Relaxed structures: HfAuCuZn

In HfAuCuZn, every Cu atom was replaced by Co, Ni or Ag. Each began in the structure of HfAuCuZn, and the atoms and the lattice relaxed within its symmetry.

HfAuCuZn (F-43m), relaxed in optB86b-vdW (VASP):
{"group": "F-43m", "cell": {"a": 6.357}, "sites": [["Au", "4d", 0.25, 0.25, 0.75], ["Cu", "4c", 0.25, 0.25, 0.25], ["Hf", "4a", 0, 0, 0], ["Zn", "4b", 0, 0, 0.5]]}

HfAuCuZn (F-43m), relaxed in SCAN (VASP):
{"group": "F-43m", "cell": {"a": 6.283}, "sites": [["Au", "4d", 0.25, 0.25, 0.75], ["Cu", "4c", 0.25, 0.25, 0.25], ["Hf", "4a", 0, 0, 0], ["Zn", "4b", 0, 0, 0.5]]}

HfAuCuZn (F-43m), relaxed in WC (SIESTA):
{"group": "F-43m", "cell": {"a": 6.301}, "sites": [["Au", "4d", 0.25, 0.25, 0.75], ["Cu", "4c", 0.25, 0.25, 0.25], ["Hf", "4a", 0, 0, 0], ["Zn", "4b", 0, 0, 0.5]]}

HfAuCoZn (F-43m), spin-polarized, not the ground state, relaxed in PBEsol (our DFT code):
{"group": "F-43m", "cell": {"a": 6.256}, "sites": [["Au", "4d", 0.25, 0.25, 0.75], ["Co", "4c", 0.25, 0.25, 0.25], ["Hf", "4a", 0, 0, 0], ["Zn", "4b", 0, 0, 0.5]]}

HfAuCoZn (F-43m), spin-polarized, not the ground state, relaxed in SCAN (VASP):
{"group": "F-43m", "cell": {"a": 6.271}, "sites": [["Au", "4d", 0.25, 0.25, 0.75], ["Co", "4c", 0.25, 0.25, 0.25], ["Hf", "4a", 0, 0, 0], ["Zn", "4b", 0, 0, 0.5]]}

HfAuCoZn (F-43m), spin-polarized, not the ground state, relaxed in HSE06 (our DFT code):
{"group": "F-43m", "cell": {"a": 6.376}, "sites": [["Au", "4d", 0.25, 0.25, 0.75], ["Co", "4c", 0.25, 0.25, 0.25], ["Hf", "4a", 0, 0, 0], ["Zn", "4b", 0, 0, 0.5]]}

HfAuNiZn (F-43m), unstable to distortion according to a learned potential, relaxed in PBEsol (our DFT code):
{"group": "F-43m", "cell": {"a": 6.27}, "sites": [["Au", "4d", 0.25, 0.25, 0.75], ["Hf", "4a", 0, 0, 0], ["Ni", "4c", 0.25, 0.25, 0.25], ["Zn", "4b", 0, 0, 0.5]]}

HfAuNiZn (F-43m), unstable to distortion according to a learned potential, relaxed in SCAN (VASP):
{"group": "F-43m", "cell": {"a": 6.238}, "sites": [["Au", "4d", 0.25, 0.25, 0.75], ["Hf", "4a", 0, 0, 0], ["Ni", "4c", 0.25, 0.25, 0.25], ["Zn", "4b", 0, 0, 0.5]]}

HfAuNiZn (F-43m), unstable to distortion according to a learned potential, relaxed in HSE06 (our DFT code):
{"group": "F-43m", "cell": {"a": 6.33}, "sites": [["Au", "4d", 0.25, 0.25, 0.75], ["Hf", "4a", 0, 0, 0], ["Ni", "4c", 0.25, 0.25, 0.25], ["Zn", "4b", 0, 0, 0.5]]}

HfAuAgZn (F-43m), relaxed in PBEsol (our DFT code):
{"group": "F-43m", "cell": {"a": 6.478}, "sites": [["Ag", "4c", 0.25, 0.25, 0.25], ["Au", "4d", 0.25, 0.25, 0.75], ["Hf", "4a", 0, 0, 0], ["Zn", "4b", 0, 0, 0.5]]}

HfAuAgZn (F-43m), relaxed in optB86b-vdW (VASP):
{"group": "F-43m", "cell": {"a": 6.516}, "sites": [["Ag", "4c", 0.25, 0.25, 0.25], ["Au", "4d", 0.25, 0.25, 0.75], ["Hf", "4a", 0, 0, 0], ["Zn", "4b", 0, 0, 0.5]]}

HfAuAgZn (F-43m), relaxed in SCAN (VASP):
{"group": "F-43m", "cell": {"a": 6.454}, "sites": [["Ag", "4c", 0.25, 0.25, 0.25], ["Au", "4d", 0.25, 0.25, 0.75], ["Hf", "4a", 0, 0, 0], ["Zn", "4b", 0, 0, 0.5]]}

HfAuAgZn (F-43m), relaxed in HSE06 (our DFT code):
{"group": "F-43m", "cell": {"a": 6.549}, "sites": [["Ag", "4c", 0.25, 0.25, 0.25], ["Au", "4d", 0.25, 0.25, 0.75], ["Hf", "4a", 0, 0, 0], ["Zn", "4b", 0, 0, 0.5]]}

HfAuAgZn (F-43m), relaxed in WC (SIESTA):
{"group": "F-43m", "cell": {"a": 6.469}, "sites": [["Ag", "4c", 0.25, 0.25, 0.25], ["Au", "4d", 0.25, 0.25, 0.75], ["Hf", "4a", 0, 0, 0], ["Zn", "4b", 0, 0, 0.5]]}

HfAuAgZn (F-43m), held on the lattice of HfAuCuZn, relaxed in r2SCAN (our DFT code):
{"group": "F-43m", "cell": {"a": 6.35}, "sites": [["Ag", "4c", 0.25, 0.25, 0.25], ["Au", "4d", 0.25, 0.25, 0.75], ["Hf", "4a", 0, 0, 0], ["Zn", "4b", 0, 0, 0.5]]}

HfAuAgZn (F-43m), held on the lattice of HfAuCuZn, relaxed in PBEsol (our DFT code):
{"group": "F-43m", "cell": {"a": 6.316}, "sites": [["Ag", "4c", 0.25, 0.25, 0.25], ["Au", "4d", 0.25, 0.25, 0.75], ["Hf", "4a", 0, 0, 0], ["Zn", "4b", 0, 0, 0.5]]}

HfAuAgZn (F-43m), held on the lattice of HfAuCuZn, relaxed in SCAN (VASP):
{"group": "F-43m", "cell": {"a": 6.283}, "sites": [["Ag", "4c", 0.25, 0.25, 0.25], ["Au", "4d", 0.25, 0.25, 0.75], ["Hf", "4a", 0, 0, 0], ["Zn", "4b", 0, 0, 0.5]]}

HfAuAgZn (F-43m), held on the lattice of HfAuCuZn, relaxed in HSE06 (our DFT code):
{"group": "F-43m", "cell": {"a": 6.385}, "sites": [["Ag", "4c", 0.25, 0.25, 0.25], ["Au", "4d", 0.25, 0.25, 0.75], ["Hf", "4a", 0, 0, 0], ["Zn", "4b", 0, 0, 0.5]]}
